Relaxed structures: TaNb3Co12

A uniaxial stress strained TaNb3Co12 along [010]. Positive strain is tensile. Indices refer to the conventional cell of the ordered crystal (Pmm2). On the hexagonal axes of the simpler crystal in which Nb and Ta aren't told apart, [010] is of the type <11-20>. The atoms and the rest of the lattice relaxed, so that the only stress is the imposed one.

TaNb3Co12 (Pmm2), relaxed in r2SCAN (GPAW):
{"group": "Pmm2", "cell": {"a": 4.121, "b": 5.128, "c": 8.881}, "sites": [["Co", "1a", 0, 0, 0.3421], ["Co", "1b", 0, 0.5, 0.8419], ["Co", "1c", 0.5, 0, 0.6578], ["Co", "1d", 0.5, 0.5, 0.1579], ["Co", "2g", 0, 0.237, 0.5789], ["Co", "2g", 0, 0.2632, 0.0791], ["Co", "2h", 0.5, 0.2367, 0.4211], ["Co", "2h", 0.5, 0.2635, 0.9211], ["Nb", "1b", 0, 0.5, 0.3333], ["Nb", "1c", 0.5, 0, 0.1668], ["Nb", "1d", 0.5, 0.5, 0.6666], ["Ta", "1a", 0, 0, 0.8334]]}

TaNb3Co12 (Pmm2), -1.2% uniaxial strain along [010], relaxed in PBEsol (GPAW):
{"group": "Pmm2", "cell": {"a": 4.113, "b": 5.046, "c": 8.883}, "sites": [["Co", "1a", 0, 0, 0.3419], ["Co", "1b", 0, 0.5, 0.8419], ["Co", "1c", 0.5, 0, 0.6575], ["Co", "1d", 0.5, 0.5, 0.1581], ["Co", "2g", 0, 0.2389, 0.5784], ["Co", "2g", 0, 0.2614, 0.079], ["Co", "2h", 0.5, 0.2386, 0.4213], ["Co", "2h", 0.5, 0.2619, 0.9215], ["Nb", "1b", 0, 0.5, 0.3321], ["Nb", "1c", 0.5, 0, 0.168], ["Nb", "1d", 0.5, 0.5, 0.6678], ["Ta", "1a", 0, 0, 0.8321]]}

TaNb3Co12 (Pmm2), -2.4% uniaxial strain along [010], relaxed in PBEsol (GPAW):
{"group": "Pmm2", "cell": {"a": 4.122, "b": 4.985, "c": 8.921}, "sites": [["Co", "1a", 0, 0, 0.3423], ["Co", "1b", 0, 0.5, 0.8423], ["Co", "1c", 0.5, 0, 0.6572], ["Co", "1d", 0.5, 0.5, 0.1578], ["Co", "2g", 0, 0.24, 0.5779], ["Co", "2g", 0, 0.2603, 0.0785], ["Co", "2h", 0.5, 0.2398, 0.4218], ["Co", "2h", 0.5, 0.2608, 0.9221], ["Nb", "1b", 0, 0.5, 0.3309], ["Nb", "1c", 0.5, 0, 0.1692], ["Nb", "1d", 0.5, 0.5, 0.669], ["Ta", "1a", 0, 0, 0.8308]]}

TaNb3Co12 (Pmm2), -3.6% uniaxial strain along [010], relaxed in PBEsol (GPAW):
{"group": "Pmm2", "cell": {"a": 4.133, "b": 4.923, "c": 8.962}, "sites": [["Co", "1a", 0, 0, 0.3426], ["Co", "1b", 0, 0.5, 0.8426], ["Co", "1c", 0.5, 0, 0.6569], ["Co", "1d", 0.5, 0.5, 0.1575], ["Co", "2g", 0, 0.2411, 0.5774], ["Co", "2g", 0, 0.2592, 0.078], ["Co", "2h", 0.5, 0.2409, 0.4223], ["Co", "2h", 0.5, 0.2597, 0.9226], ["Nb", "1b", 0, 0.5, 0.3297], ["Nb", "1c", 0.5, 0, 0.1705], ["Nb", "1d", 0.5, 0.5, 0.6703], ["Ta", "1a", 0, 0, 0.8295]]}

TaNb3Co12 (Pmm2), -3.6% uniaxial strain along [010], relaxed in r2SCAN (GPAW):
{"group": "Pmm2", "cell": {"a": 4.152, "b": 4.943, "c": 8.996}, "sites": [["Co", "1a", 0, 0, 0.343], ["Co", "1b", 0, 0.5, 0.8429], ["Co", "1c", 0.5, 0, 0.6568], ["Co", "1d", 0.5, 0.5, 0.157], ["Co", "2g", 0, 0.2403, 0.5774], ["Co", "2g", 0, 0.2598, 0.0776], ["Co", "2h", 0.5, 0.2401, 0.4225], ["Co", "2h", 0.5, 0.26, 0.9226], ["Nb", "1b", 0, 0.5, 0.3298], ["Nb", "1c", 0.5, 0, 0.1704], ["Nb", "1d", 0.5, 0.5, 0.6702], ["Ta", "1a", 0, 0, 0.8296]]}

TaNb3Co12 (Pmm2), -3.6% uniaxial strain along [010], other dimensions held, relaxed in PBEsol (GPAW):
{"group": "Pmm2", "cell": {"a": 4.102, "b": 4.923, "c": 8.846}, "sites": [["Co", "1a", 0, 0, 0.342], ["Co", "1b", 0, 0.5, 0.842], ["Co", "1c", 0.5, 0, 0.6574], ["Co", "1d", 0.5, 0.5, 0.1581], ["Co", "2g", 0, 0.2406, 0.5778], ["Co", "2g", 0, 0.2597, 0.0785], ["Co", "2h", 0.5, 0.2404, 0.4218], ["Co", "2h", 0.5, 0.2602, 0.9221], ["Nb", "1b", 0, 0.5, 0.3307], ["Nb", "1c", 0.5, 0, 0.1695], ["Nb", "1d", 0.5, 0.5, 0.6693], ["Ta", "1a", 0, 0, 0.8305]]}
